Relaxed structures: TaNbN2

In TaNbN2, every N atom was replaced by C or P. Each began in the structure of TaNbN2, and the atoms and the lattice relaxed within its symmetry.

TaNbN2 (Cm), relaxed in r2SCAN+rVV10 (VASP):
{"group": "Cm", "cell": {"a": 7.718, "b": 2.951, "c": 7.72, "beta": 97.02}, "sites": [["N", "2a", 0.1664, 0.5, 0.6703], ["N", "2a", 0.1668, 0, 0.1628], ["N", "2a", 0.4157, 0, 0.914], ["N", "2a", 0.4177, 0.5, 0.4196], ["Nb", "2a", 0.2089, 0, 0.4587], ["Nb", "2a", 0.4588, 0, 0.2089], ["Ta", "2a", 0.2078, 0.5, 0.958], ["Ta", "2a", 0.4579, 0.5, 0.7079]]}

TaNbC2 (Cm), relaxed in PBE (VASP):
{"group": "Cm", "cell": {"a": 7.816, "b": 3.054, "c": 7.82, "beta": 94.82}, "sites": [["C", "2a", 0.1657, 0, 0.1647], ["C", "2a", 0.1675, 0.5, 0.6688], ["C", "2a", 0.4166, 0.5, 0.4179], ["C", "2a", 0.4168, 0, 0.9152], ["Nb", "2a", 0.2077, 0, 0.4573], ["Nb", "2a", 0.4592, 0, 0.2091], ["Ta", "2a", 0.2091, 0.5, 0.9594], ["Ta", "2a", 0.4574, 0.5, 0.7075]]}

TaNbP2 (Cm), relaxed in PBE (VASP):
{"group": "Cm", "cell": {"a": 8.818, "b": 3.322, "c": 8.817, "beta": 98.48}, "sites": [["Nb", "2a", 0.2088, 0, 0.4587], ["Nb", "2a", 0.4586, 0, 0.2084], ["P", "2a", 0.1664, 0.5, 0.6665], ["P", "2a", 0.1669, 0, 0.1668], ["P", "2a", 0.4163, 0, 0.9168], ["P", "2a", 0.417, 0.5, 0.4166], ["Ta", "2a", 0.2079, 0.5, 0.958], ["Ta", "2a", 0.4581, 0.5, 0.7083]]}

TaNbP2 (Cm), relaxed in r2SCAN+rVV10 (VASP):
{"group": "Cm", "cell": {"a": 8.799, "b": 3.321, "c": 8.798, "beta": 98.3}, "sites": [["Nb", "2a", 0.2087, 0, 0.4589], ["Nb", "2a", 0.4588, 0, 0.2083], ["P", "2a", 0.1661, 0.5, 0.6676], ["P", "2a", 0.1672, 0, 0.1656], ["P", "2a", 0.4163, 0, 0.916], ["P", "2a", 0.4171, 0.5, 0.4174], ["Ta", "2a", 0.2079, 0.5, 0.9578], ["Ta", "2a", 0.4579, 0.5, 0.7084]]}

TaNbC2 (Cm), held on the lattice of TaNbN2, relaxed in PBE (VASP):
{"group": "Cm", "cell": {"a": 7.723, "b": 2.956, "c": 7.724, "beta": 96.96}, "sites": [["C", "2a", 0.1661, 0, 0.1654], ["C", "2a", 0.1671, 0.5, 0.668], ["C", "2a", 0.4164, 0.5, 0.4174], ["C", "2a", 0.4169, 0, 0.9158], ["Nb", "2a", 0.2077, 0, 0.4575], ["Nb", "2a", 0.4589, 0, 0.2088], ["Ta", "2a", 0.209, 0.5, 0.9592], ["Ta", "2a", 0.4578, 0.5, 0.7079]]}
